Relaxed structures from a DFT study of Ge on In's site in In2O3 (Ia-3)

They can include metastable forms and reference structures, such as a clean host or a free molecule. Learned potentials proposed many of the starting structures, and made any amorphous part.

A periodic cell (GeIn31O48, charge +1), relaxed in r2SCAN:
80
Lattice="0 0 -10.1568 0 10.1568 0 10.1568 0 0" pbc="T T T"
In 7.646 2.162 -10.134
In 2.524 2.876 -10.127
O 8.87 8.908 -9.368
O 3.684 1.356 -9.202
O 6.526 3.733 -9.19
O 1.422 6.469 -9.197
O 9.366 1.283 -8.912
O 1.246 9.367 -8.875
O 0.956 3.685 -8.803
O 6.052 6.529 -8.833
O 4.047 8.747 -8.816
O 6.468 0.962 -8.736
O 3.734 4.117 -8.726
O 8.813 6.108 -8.75
In 5.097 2.552 -7.958
In 0.024 7.648 -7.998
In 7.993 10.13 -7.65
In 2.875 0.032 -7.633
In 2.2 5.097 -7.607
In 7.28 5.098 -7.625
In 0.03 2.526 -7.284
In 5.057 7.622 -7.284
O 1.355 0.958 -6.474
O 8.829 4.104 -6.531
O 3.733 6.058 -6.496
O 9.194 8.733 -6.471
O 6.422 9.187 -6.53
O 4.116 1.433 -6.424
O 6.057 3.663 -6.425
O 0.968 6.527 -6.427
O 8.746 1.342 -6.11
O 6.492 6.422 -6.061
O 3.627 8.83 -6.055
O 1.432 3.735 -6.042
In 5.077 0 -5.081
In 10.155 -0.001 -5.081
In 2.552 2.2 -5.062
In 7.621 2.874 -5.101
In 5.077 5.078 -5.081
In 10.155 5.079 -5.081
In 2.533 7.281 -5.061
In 7.603 7.955 -5.1
O 6.527 1.325 -4.106
O 3.662 3.734 -4.101
O 8.722 6.421 -4.12
O 1.408 8.813 -4.052
O 0.961 1.423 -3.689
O 9.186 3.629 -3.736
O 6.421 4.098 -3.666
O 4.097 6.493 -3.737
O 6.038 8.723 -3.738
O 8.8 9.199 -3.688
O 3.732 0.969 -3.631
O 1.325 6.053 -3.631
In 5.098 2.534 -2.878
In 10.123 7.631 -2.878
In 7.955 5.059 -2.555
In 2.16 0.024 -2.511
In 2.874 5.058 -2.537
In 7.28 10.124 -2.528
In 10.129 2.509 -2.165
In 5.058 7.604 -2.204
O 1.341 4.048 -1.413
O 6.42 6.039 -1.436
O 9.198 6.471 -1.358
O 3.687 9.194 -1.425
O 8.908 0.791 -1.286
O 6.107 1.409 -1.345
O 4.103 3.628 -1.329
O 0.791 8.872 -1.251
O 8.733 3.688 -0.964
O 3.628 6.424 -0.972
O 6.47 8.801 -0.959
O 1.282 1.248 -0.791
In 5.078 0 -0.003
In -0.001 5.079 -0.003
In 5.077 5.078 -0.003
In 7.63 7.281 -0.035
In 2.508 7.995 -0.028
Ge 10.155 10.154 -0.003

A periodic cell (GeIn31O48, charge +1), relaxed in r2SCAN:
80
Lattice="0 0 -10.1568 0 10.1568 0 10.1568 0 0" pbc="T T T"
In 7.627 7.288 -10.151
In 0.034 0.031 -10.142
In 5.068 0.025 -10.143
In 2.51 2.881 -10.142
In 2.562 7.99 -10.132
O 6.489 3.736 -9.183
O 1.427 6.468 -9.175
O 8.804 8.825 -9.183
O 3.479 1.238 -9.041
O 9.19 1.426 -8.818
O 0.958 3.683 -8.819
O 6.017 6.529 -8.829
O 6.407 0.98 -8.735
O 3.732 4.073 -8.731
O 8.806 6.063 -8.727
O 4.062 8.889 -8.703
O 1.496 9.291 -8.612
In 5.066 2.526 -7.955
In 0.019 7.624 -7.943
In 7.966 0 -7.62
In 2.195 5.078 -7.62
In 7.265 5.078 -7.62
Ge 2.902 10.154 -7.62
In 0.019 2.532 -7.296
In 5.066 7.63 -7.285
O 1.497 0.865 -6.631
O 4.061 1.266 -6.538
O 8.805 4.093 -6.513
O 3.732 6.081 -6.508
O 6.407 9.176 -6.505
O 6.017 3.627 -6.411
O 0.959 6.472 -6.421
O 9.189 8.73 -6.421
O 3.48 8.916 -6.197
O 8.805 1.33 -6.056
O 1.428 3.687 -6.064
O 6.489 6.42 -6.056
In 2.563 2.164 -5.108
In 7.627 2.867 -5.088
In 5.078 5.087 -5.072
In 10.149 5.056 -5.079
In 2.51 7.275 -5.098
In 7.621 7.948 -5.073
In 0.036 10.124 -5.099
In 5.068 10.13 -5.097
O 6.498 1.329 -4.135
O 3.653 3.726 -4.13
O 8.733 6.412 -4.109
O 1.436 8.804 -4.089
O 0.983 1.411 -3.784
O 3.746 0.951 -3.689
O 9.183 3.642 -3.745
O 6.419 4.105 -3.66
O 1.333 6.039 -3.661
O 4.091 6.524 -3.748
O 6.029 8.726 -3.745
O 8.82 9.182 -3.658
In 5.08 2.539 -2.896
In 0.002 7.615 -2.866
In 2.205 -0.001 -2.542
In 7.276 -0.001 -2.541
In 2.871 5.078 -2.542
In 7.958 5.078 -2.541
In 0.001 2.539 -2.217
In 5.079 7.617 -2.187
O 8.82 0.972 -1.426
O 1.332 4.115 -1.423
O 6.419 6.051 -1.424
O 3.745 9.205 -1.393
O 6.03 1.428 -1.338
O 4.09 3.631 -1.336
O 9.183 6.514 -1.339
O 0.983 8.744 -1.298
O 1.437 1.35 -0.993
O 8.734 3.743 -0.974
O 3.654 6.43 -0.954
O 6.498 8.826 -0.947
In 7.621 2.208 -0.011
In 5.078 5.068 -0.01
In 10.149 5.099 -0.004

A periodic cell (GeIn63O96, charge +1), relaxed in r2SCAN:
160
Lattice="-10.1568 -10.1568 0 -10.1568 0 -10.1568 0 -10.1568 -10.1568" pbc="T T T"
O -11.435 -11.406 -19.52
O -14.25 -13.79 -18.985
O -16.581 -16.202 -18.884
In -13.032 -15.217 -17.779
In -12.316 -10.185 -17.807
In -15.239 -12.695 -17.433
In -10.129 -7.635 -17.444
O -16.579 -14.257 -16.654
O -13.88 -11.125 -16.679
O -8.807 -9.198 -16.654
O -16.203 -18.885 -16.581
O -14.257 -16.653 -16.578
O -11.122 -11.585 -16.632
O -11.575 -8.818 -16.268
O -18.884 -16.581 -16.203
O -13.816 -13.893 -16.207
In -12.695 -17.433 -15.239
In -15.239 -15.239 -15.238
In -17.779 -13.032 -15.217
In -12.7 -12.357 -15.247
In -10.157 -10.158 -15.243
In -7.609 -7.959 -15.226
O -16.654 -16.578 -14.257
O -11.584 -13.897 -14.271
O -8.74 -11.5 -14.268
O -13.805 -8.819 -14.276
O -13.79 -18.984 -14.249
O -11.125 -16.679 -13.88
O -16.208 -13.816 -13.893
O -14.272 -11.584 -13.897
O -9.19 -8.736 -13.897
O -11.126 -6.511 -13.903
O -13.893 -16.207 -13.816
O -8.819 -14.276 -13.804
O -18.985 -14.249 -13.79
O -11.505 -11.128 -13.837
O -6.41 -9.187 -13.802
In -15.217 -17.778 -13.032
In -10.161 -12.7 -13.041
In -17.433 -15.239 -12.695
In -12.358 -15.247 -12.7
In -13.042 -10.161 -12.7
In -7.961 -10.159 -12.696
In -2.87 -10.185 -12.678
In -12.354 -5.087 -12.704
In -15.248 -12.701 -12.358
In -5.088 -12.704 -12.355
In -10.154 -7.617 -12.352
In -10.185 -17.807 -12.316
O -8.818 -16.268 -11.574
O -13.897 -14.271 -11.584
O -16.632 -11.122 -11.585
O -6.416 -11.124 -11.578
O -11.5 -9.192 -11.585
O -8.814 -6.045 -11.573
O -11.128 -13.838 -11.504
O -9.192 -11.585 -11.499
O -14.269 -8.74 -11.499
O -4.046 -8.739 -11.495
O -6.037 -6.509 -11.494
O -11.115 -3.66 -11.506
O -11.406 -19.52 -11.434
O -19.52 -11.434 -11.406
O -11.585 -16.632 -11.122
O -16.679 -13.88 -11.125
O -6.511 -13.903 -11.126
O -13.838 -11.504 -11.128
O -3.66 -11.506 -11.115
O -8.728 -8.814 -11.121
O -11.578 -6.416 -11.123
In -10.159 -15.243 -10.157
In -12.7 -13.042 -10.161
In -7.617 -12.352 -10.154
In -17.807 -12.316 -10.185
In -15.244 -10.157 -10.158
In -10.157 -10.157 -10.157
In -5.07 -10.156 -10.155
In -12.696 -7.961 -10.159
In -7.613 -7.271 -10.152
In -10.155 -5.07 -10.156
In -5.079 -5.078 -10.157
In -12.678 -2.869 -10.185
In -7.635 -17.444 -10.128
In -2.507 -7.997 -10.128
O -8.736 -13.897 -9.19
O -11.586 -11.499 -9.192
O -16.654 -8.807 -9.198
O -6.476 -8.809 -9.185
O -13.802 -6.41 -9.187
O -3.634 -6.433 -9.188
O -8.729 -3.681 -9.191
O -0.793 -8.879 -8.907
O -8.907 -0.793 -8.878
O -9.198 -16.653 -8.807
O -14.277 -13.804 -8.819
O -16.268 -11.574 -8.818
O -6.044 -11.573 -8.814
O -11.122 -8.728 -8.814
O -9.185 -6.475 -8.809
O -11.5 -14.268 -8.74
O -8.814 -11.121 -8.728
O -13.897 -9.189 -8.736
O -3.681 -9.191 -8.728
O -6.416 -6.042 -8.729
O -11.496 -4.045 -8.739
In -10.16 -12.696 -7.961
In -15.226 -7.609 -7.958
In -5.066 -7.613 -7.955
In -10.129 -2.506 -7.997
In -7.959 -15.226 -7.609
In -12.352 -10.154 -7.617
In -7.271 -10.153 -7.613
In -17.444 -10.129 -7.635
In -7.956 -5.066 -7.613
In -2.88 -5.074 -7.618
In -10.153 -7.614 -7.272
In -5.096 -2.535 -7.281
O -13.903 -11.126 -6.511
O -8.809 -9.185 -6.476
O -1.329 -6.064 -6.523
O -11.494 -6.038 -6.509
O -6.421 -4.106 -6.497
O -9.188 -13.802 -6.41
O -11.123 -11.577 -6.416
O -6.042 -8.729 -6.416
O -4.106 -6.497 -6.42
O -9.189 -3.634 -6.433
O -3.66 -3.735 -6.056
O -6.524 -1.329 -6.064
O -6.509 -11.495 -6.037
O -11.574 -8.814 -6.045
O -8.729 -6.416 -6.042
In -12.704 -12.354 -5.087
In -10.156 -10.155 -5.07
In -5.078 -10.156 -5.078
In -7.613 -7.956 -5.066
In -2.535 -7.281 -5.096
In -10.157 -5.078 -5.078
In -5.075 -5.075 -5.075
In 0 -5.078 -5.078
In -7.619 -2.88 -5.074
In -5.079 0 -5.078
O -6.498 -6.42 -4.106
O -1.429 -3.733 -4.111
O -8.739 -11.495 -4.045
O -11.506 -11.115 -3.659
O -9.192 -8.728 -3.681
O -3.735 -6.056 -3.659
O -6.057 -3.66 -3.735
O -4.111 -1.429 -3.732
O -6.434 -9.188 -3.634
In -10.185 -12.678 -2.869
In -5.075 -7.618 -2.88
In -7.997 -10.128 -2.506
In -7.281 -5.096 -2.534
O -3.733 -4.111 -1.429
O -6.064 -6.524 -1.329
O -8.879 -8.907 -0.792
In -5.079 -5.078 0
Ge 0 0 0

A periodic cell (GeIn31O48, charge +1), relaxed in HSE06:
80
Lattice="0 0 -10.1568 0 10.1568 0 10.1568 0 0" pbc="T T T"
In 7.646 2.157 -10.14
In 2.525 2.872 -10.127
O 8.874 8.91 -9.368
O 3.69 1.357 -9.198
O 6.523 3.728 -9.188
O 1.417 6.474 -9.193
O 9.364 1.282 -8.912
O 1.245 9.364 -8.878
O 0.96 3.692 -8.802
O 8.808 6.108 -8.755
O 6.053 6.523 -8.831
O 4.047 8.752 -8.812
O 6.473 0.966 -8.741
O 3.731 4.115 -8.731
In 5.095 2.554 -7.957
In 0.018 7.647 -8.001
In 2.871 0.032 -7.634
In 2.201 5.096 -7.605
In 7.28 5.094 -7.625
In 7.998 10.137 -7.65
In 0.032 2.525 -7.286
In 5.061 7.622 -7.284
O 1.356 0.961 -6.468
O 8.828 4.101 -6.526
O 3.734 6.061 -6.496
O 9.189 8.738 -6.477
O 6.427 9.185 -6.527
O 4.114 1.428 -6.427
O 6.06 3.663 -6.424
O 0.97 6.523 -6.431
O 8.751 1.347 -6.111
O 6.492 6.421 -6.064
O 3.632 8.829 -6.057
O 1.427 3.732 -6.044
In 5.077 -0.001 -5.081
In 10.155 0 -5.081
In 2.553 2.202 -5.063
In 7.621 2.876 -5.097
In 5.077 5.078 -5.081
In 10.155 5.078 -5.081
In 2.533 7.281 -5.064
In 7.601 7.954 -5.099
O 6.522 1.328 -4.105
O 3.662 3.735 -4.098
O 8.727 6.424 -4.117
O 1.403 8.809 -4.051
O 0.965 1.418 -3.685
O 9.184 3.633 -3.731
O 6.42 4.095 -3.666
O 4.094 6.493 -3.738
O 6.041 8.728 -3.735
O 8.798 9.195 -3.693
O 3.727 0.971 -3.636
O 1.327 6.054 -3.636
In 5.093 2.534 -2.878
In 10.124 7.631 -2.875
In 7.953 5.06 -2.557
In 2.157 0.02 -2.512
In 2.875 5.061 -2.538
In 7.282 10.125 -2.529
In 10.136 2.509 -2.16
In 5.059 7.602 -2.205
O 1.346 4.048 -1.406
O 6.423 6.042 -1.431
O 9.194 6.466 -1.36
O 3.681 9.19 -1.421
O 8.909 0.791 -1.284
O 6.107 1.404 -1.35
O 4.101 3.633 -1.33
O 0.79 8.876 -1.249
O 8.737 3.682 -0.969
O 3.632 6.428 -0.974
O 6.465 8.799 -0.964
O 1.281 1.247 -0.794
Ge 0 0.002 -0.001
In 5.077 0 -0.003
In 5.077 5.078 -0.003
In 10.155 5.078 -0.003
In 7.63 7.284 -0.034
In 2.508 7.998 -0.022

A periodic cell (GeIn31O48, net moment 1 μB), relaxed in HSE06:
80
Lattice="0 0 -10.1568 0 10.1568 0 10.1568 0 0" pbc="T T T"
In 7.644 2.161 -10.144
In 2.527 2.873 -10.134
O 8.871 8.907 -9.367
O 3.686 1.353 -9.204
O 6.522 3.729 -9.194
O 1.421 6.467 -9.198
O 9.36 1.281 -8.919
O 1.246 9.358 -8.881
O 0.96 3.684 -8.81
O 8.81 6.105 -8.758
O 6.054 6.522 -8.837
O 4.048 8.748 -8.819
O 6.469 0.965 -8.744
O 3.735 4.113 -8.734
In 5.095 2.55 -7.963
In 0.02 7.642 -8.002
In 7.992 10.133 -7.653
In 2.874 0.029 -7.637
In 2.201 5.093 -7.613
In 7.28 5.093 -7.63
In 0.03 2.525 -7.291
In 5.06 7.62 -7.29
O 1.354 0.958 -6.479
O 8.828 4.099 -6.533
O 3.734 6.058 -6.501
O 9.19 8.733 -6.478
O 6.424 9.182 -6.531
O 4.114 1.428 -6.43
O 6.059 3.662 -6.43
O 0.971 6.52 -6.434
O 8.749 1.343 -6.116
O 1.43 3.732 -6.05
O 6.492 6.42 -6.069
O 3.631 8.826 -6.063
In 2.551 2.199 -5.07
In 7.621 2.873 -5.105
In -0.001 5.076 -5.086
In 5.078 5.076 -5.087
In 2.534 7.278 -5.069
In 7.603 7.952 -5.104
In 5.078 10.154 -5.087
In 10.155 10.154 -5.087
O 6.524 1.326 -4.11
O 3.663 3.732 -4.105
O 8.724 6.419 -4.124
O 1.406 8.808 -4.056
O 0.966 1.418 -3.695
O 9.184 3.631 -3.74
O 6.422 4.094 -3.673
O 4.096 6.49 -3.743
O 6.041 8.723 -3.744
O 8.801 9.194 -3.694
O 3.731 0.97 -3.642
O 1.328 6.052 -3.64
In 5.095 2.533 -2.884
In 10.124 7.627 -2.883
In 7.954 5.059 -2.561
In 2.163 0.019 -2.52
In 2.875 5.058 -2.544
In 7.282 10.123 -2.536
In 10.135 2.51 -2.172
In 5.061 7.602 -2.211
O 6.107 1.404 -1.354
O 1.345 4.047 -1.415
O 6.421 6.04 -1.439
O 9.197 6.469 -1.364
O 3.686 9.187 -1.429
O 8.909 0.796 -1.293
O 4.101 3.63 -1.337
O 0.796 8.871 -1.255
O 8.735 3.685 -0.975
O 3.634 6.423 -0.98
O 6.47 8.799 -0.968
O 1.284 1.245 -0.806
In -0.001 5.077 -0.009
In 5.078 5.076 -0.009
In 7.63 7.28 -0.04
In 2.512 7.991 -0.029
Ge 0 10.154 -0.009
In 5.078 10.154 -0.009

A periodic cell (GeIn31O48, charge +1), relaxed in DD-RSH-CAM:
80
Lattice="0 0 -10.1568 0 10.1568 0 10.1568 0 0" pbc="T T T"
In 7.644 2.155 -10.144
In 2.525 2.874 -10.125
O 8.883 8.91 -9.368
O 3.696 1.361 -9.196
O 6.516 3.723 -9.186
O 1.41 6.481 -9.191
O 9.363 1.274 -8.911
O 1.245 9.364 -8.887
O 0.962 3.698 -8.798
O 8.802 6.11 -8.763
O 6.055 6.516 -8.827
O 4.045 8.76 -8.806
O 6.479 0.968 -8.748
O 3.727 4.113 -8.737
In 5.095 2.554 -7.958
In 0.014 7.645 -8.003
In 2.873 0.034 -7.633
In 2.2 5.096 -7.605
In 7.277 5.094 -7.624
In 8 10.142 -7.648
In 0.033 2.526 -7.285
In 5.061 7.621 -7.281
O 1.36 0.963 -6.462
O 8.823 4.1 -6.519
O 3.73 6.062 -6.49
O 9.187 8.745 -6.483
O 6.432 9.183 -6.52
O 4.112 1.421 -6.431
O 6.061 3.668 -6.428
O 0.972 6.517 -6.436
O 8.759 1.353 -6.112
O 6.487 6.425 -6.065
O 3.639 8.824 -6.059
O 1.421 3.728 -6.046
In 5.077 -0.001 -5.081
In 10.155 -0.001 -5.081
In 2.553 2.201 -5.063
In 7.62 2.878 -5.097
In 5.077 5.078 -5.081
In 10.155 5.078 -5.081
In 2.534 7.278 -5.065
In 7.601 7.955 -5.099
O 6.515 1.332 -4.103
O 3.668 3.731 -4.097
O 8.733 6.428 -4.115
O 1.395 8.804 -4.049
O 0.967 1.411 -3.678
O 9.182 3.639 -3.726
O 6.424 4.094 -3.671
O 4.093 6.487 -3.734
O 6.043 8.734 -3.731
O 8.794 9.193 -3.699
O 3.722 0.973 -3.642
O 1.331 6.056 -3.643
In 5.093 2.534 -2.881
In 10.122 7.63 -2.877
In 7.954 5.06 -2.557
In 2.154 0.015 -2.514
In 2.877 5.061 -2.538
In 7.281 10.123 -2.529
In 10.141 2.511 -2.158
In 5.059 7.602 -2.204
O 6.109 1.396 -1.356
O 1.352 4.047 -1.398
O 6.427 6.044 -1.425
O 9.192 6.46 -1.363
O 3.675 9.188 -1.414
O 8.909 0.791 -1.275
O 4.099 3.64 -1.335
O 0.79 8.884 -1.249
O 8.744 3.676 -0.971
O 3.638 6.433 -0.977
O 6.459 8.796 -0.966
O 1.272 1.247 -0.795
Ge 0 0.002 -0.001
In 5.077 0 -0.003
In 5.077 5.078 -0.003
In 10.155 5.078 -0.003
In 7.629 7.282 -0.036
In 2.511 8.001 -0.018

A periodic cell (GeIn31O48, net moment 1 μB), relaxed in DD-RSH-CAM:
80
Lattice="0 0 -10.1568 0 10.1568 0 10.1568 0 0" pbc="T T T"
In 7.641 2.159 -10.149
In 2.528 2.874 -10.132
O 8.88 8.907 -9.367
O 3.691 1.356 -9.202
O 6.516 3.724 -9.191
O 1.413 6.474 -9.196
O 9.36 1.272 -8.919
O 1.246 9.358 -8.89
O 6.476 0.967 -8.753
O 0.962 3.69 -8.806
O 8.804 6.107 -8.766
O 6.056 6.516 -8.833
O 4.046 8.756 -8.814
O 3.731 4.111 -8.74
In 5.095 2.55 -7.964
In 0.016 7.64 -8.004
In 7.994 10.138 -7.651
In 2.876 0.031 -7.636
In 2.2 5.093 -7.613
In 7.278 5.093 -7.63
In 0.032 2.526 -7.289
In 5.06 7.619 -7.287
O 1.357 0.96 -6.473
O 8.823 4.098 -6.526
O 3.73 6.059 -6.495
O 9.188 8.741 -6.485
O 6.429 9.18 -6.526
O 4.113 1.422 -6.434
O 6.061 3.668 -6.434
O 0.973 6.514 -6.438
O 8.757 1.349 -6.118
O 1.424 3.729 -6.052
O 6.486 6.424 -6.07
O 3.637 8.821 -6.064
In 2.551 2.198 -5.07
In 7.621 2.875 -5.105
In -0.001 5.076 -5.086
In 5.078 5.076 -5.087
In 2.535 7.276 -5.069
In 7.604 7.954 -5.104
In 5.078 10.154 -5.087
In 10.155 10.154 -5.087
O 6.518 1.33 -4.108
O 3.669 3.728 -4.104
O 8.729 6.423 -4.122
O 1.397 8.802 -4.054
O 0.969 1.411 -3.688
O 9.181 3.637 -3.735
O 6.426 4.093 -3.679
O 4.095 6.484 -3.739
O 6.042 8.728 -3.74
O 8.797 9.192 -3.7
O 3.726 0.972 -3.648
O 1.332 6.054 -3.647
In 5.096 2.533 -2.886
In 10.122 7.626 -2.885
In 7.956 5.059 -2.561
In 2.161 0.014 -2.523
In 2.878 5.058 -2.544
In 7.28 10.12 -2.536
In 10.139 2.513 -2.17
In 5.061 7.602 -2.209
O 6.108 1.395 -1.36
O 1.351 4.045 -1.407
O 6.425 6.041 -1.434
O 9.195 6.463 -1.367
O 3.679 9.185 -1.421
O 8.909 0.796 -1.285
O 4.099 3.636 -1.341
O 0.796 8.88 -1.255
O 8.743 3.678 -0.978
O 3.639 6.427 -0.982
O 6.464 8.796 -0.97
O 1.275 1.245 -0.806
In -0.001 5.077 -0.008
In 5.078 5.076 -0.009
In 7.629 7.279 -0.043
In 2.514 7.993 -0.025
Ge 0 10.154 -0.009
In 5.078 10.154 -0.008
